Computed properties of Ni2InAuSn2 (P-4m2)

This crystal was built from CuInSn (P42/mmc) by replacing 50% of the In by Au in an ordered pattern, then replacing Cu by Ni.

Method
The geometry is from r2SCAN (our DFT code, 500 eV cutoff) under symmetry constraints. Values from the hybrid HSE06 (our DFT code), PBEsol (our DFT code) and the machine-learned potential SevenNet-l3i5 follow a separate relaxation.

Computing times, on virtual CPUs of a shared AMD EPYC server
Method | k-points | One run
r2SCAN (our DFT code) | 9×9×6 | 70 s on 1 CPU
PBEsol (our DFT code) | 9×9×6 | 38 s on 1 CPU
r2SCAN+rVV10 (our DFT code) | 9×9×6 | 52 s on 1 CPU
HSE06 (our DFT code) | 7×7×5 | 66 s on 4 CPUs
HISS (our DFT code) | 7×7×5 | 60 s on 4 CPUs
SevenNet-l3i5 | n/a | under 1 s on 1 CPU
PBEsol+DMFT (w2dynamics) | 10×10×8 | not given
One run is the wall time to compute the 6-atom cell from scratch, at fixed geometry with those k-points, plus any analysis of its bands, orbitals and charges, which differs between methods. DMFT's k-points and times are for primitive cells, which can have fewer atoms, and one run covers its bands and all the iterations of its loop.

The properties listed below are for a state with no moment on Ni. HSE06 tends to make a metal's bands too wide and its moments too large, so a GGA is often nearer to measurement. The density of states is a broadened average over interpolated bands, and can be 20% or more from the value at the Fermi level itself.

Structure
data_Ni2InAuSn2
_symmetry_space_group_name_H-M 'P-4m2'
_symmetry_Int_Tables_number 115
_cell_length_a 4.302
_cell_length_b 4.302
_cell_length_c 6.096
_cell_angle_alpha 90
_cell_angle_beta 90
_cell_angle_gamma 90
loop_
_atom_site_label
_atom_site_fract_x
_atom_site_fract_y
_atom_site_fract_z
Ni1 0 0.5 0.2529
Au1 0 0 0
In1 0 0 0.5
Sn1 0.5 0.5 0
Sn2 0.5 0.5 0.5

Properties
Property | r2SCAN | HSE06 | PBEsol | SevenNet-l3i5
Formation energy (eV/atom) | −0.127 | −0.164 | −0.169 | −0.150
Volume per atom (Å³) | 18.80 | 18.76 | 18.49 | 19.43
Bulk modulus (GPa) | n/a | 106 | 111 | 93
Density of states at E_F (states/eV per atom) | 0.46 | 0.39 | 0.48 | n/a
Shear modulus (GPa) | n/a | 31 | n/a | 20
Debye temperature from elasticity (K) | n/a | 225 | n/a | 184
Highest phonon at Γ (cm⁻¹) | 209 | 212 | 213 | 183

It has no band gap in r2SCAN, and the states at the Fermi level are mainly Ni d and Sn p. It has none in HSE06 or HISS either. BLYP in the program VASP disagrees on the volume per atom, giving 21.01 Å³. Dynamical mean-field theory (PBEsol+DMFT in w2dynamics; U = 8.5 eV and J = 0.93 eV on Ni d) describes the paramagnet at 600 K. Such results depend on U and J. The paramagnet is a Fermi liquid. It has a mass enhancement of 1.2 and no large unscreened d moment.

Stability
At 0 K, r2SCAN finds no imaginary vibration at the zone centre.